Crystal record: Ge2SSe (C2/m)

The starting structure is that of GeSe (Fm-3m), with 1/2 of the Se replaced by S in one ordered arrangement.

Method
Structure relaxed by PBEsol in the program GPAW. Relaxed separately: the machine-learned potential MACE-MPA-0.

Computing times, on virtual CPUs of a shared server
Method | k-points | One run
PBEsol (GPAW) | 11×11×6 | 4.7 min on 8 CPUs
SCAN (VASP) | 11×11×6 | not given
HSE06@PBE (GPAW) | 6×6×3 | 4.5 min on 6 CPUs
MACE-MPA-0 | n/a | under 1 s on 1 CPU
One run is the wall time to compute the 8-atom cell from scratch, at fixed geometry with those k-points, plus any analysis of its bands, orbitals and charges, which differs between methods.

A machine-learned potential finds that this structure, once disturbed, distorts and gains at least 22 meV per atom. The formation energy's elemental references include the S8 molecule.

Properties
Formation energy (eV/atom): PBEsol gives −0.267, MACE-MPA-0 gives −0.206
Volume per atom (Å³): PBEsol gives 20.20, MACE-MPA-0 gives 21.49
Bulk modulus (GPa): MACE-MPA-0 gives 64

GLLB-SC in the program GPAW has no result, as it needs a gap in the underlying bands, and they have none.

Stability
At 0 K, MACE-MPA-0 finds it unstable, with imaginary vibration at the zone centre (down to 69i cm⁻¹).

Structure
The crystal is monoclinic, C2/m (No. 12), with a = 12.778 Å, b = 3.852 Å, c = 6.666 Å, β = 99.9°. Its sites are S 4i (0.1216, 0, 0.875); Ge 4i (0.2539, 0, 0.238), 2c (0, 0, 1/2), 2b (0, 1/2, 0); Se 4i (0.3716, 0, 0.625).